TiWIrCu (P4mm)

This crystal was built from TiWAgCu (P4mm; itself made from TiCu by substitution) by replacing Ag by Ir.

The geometry is from PBEsol (VASP, 500 eV cutoff) under symmetry constraints. Single-point runs followed with LAK (VASP). Values from the machine-learned potential PET-OMat-S follow a separate relaxation.

Computing times, on virtual CPUs of a shared server
Method | k-points | One run
PBEsol (VASP) | 12×12×7 | 66 s on 1 CPU
LAK (VASP) | 12×12×7 | 6.3 min on 1 CPU
PET-OMat-S | n/a | under 1 s on 1 CPU
One run is the wall time to compute the 4-atom cell from scratch, at fixed geometry with those k-points, plus any analysis of its bands, orbitals and charges, which differs between methods.

A machine-learned potential finds that this structure, once disturbed, distorts and gains at least 22 meV per atom. The density of states is a broadened average over interpolated bands, and can be 20% or more from the value at the Fermi level itself. The Fermi velocity is from interpolated bands, which at times puts it 10 to 20% too low.

data_TiWIrCu
_symmetry_space_group_name_H-M 'P4mm'
_symmetry_Int_Tables_number 99
_cell_length_a 3.062
_cell_length_b 3.062
_cell_length_c 6.035
_cell_angle_alpha 90
_cell_angle_beta 90
_cell_angle_gamma 90
loop_
_atom_site_label
_atom_site_fract_x
_atom_site_fract_y
_atom_site_fract_z
Ti1 0.5 0.5 0.6442
Cu1 0.5 0.5 0.1231
Ir1 0 0 0.8791
W1 0 0 0.3536

Property | Method and value
Formation energy (eV/atom) | PBEsol gives −0.093, PET-OMat-S gives −0.094
Volume per atom (Å³) | PBEsol gives 14.15, PET-OMat-S gives 14.61
Density of states at E_F (states/eV per atom) | PBEsol gives 0.78, LAK gives 0.62
Mean Fermi velocity (10⁵ m/s) | PBEsol gives 2.2, LAK gives 2.2

It has no band gap in PBEsol.

At 0 K, PET-OMat-S finds it unstable against strain.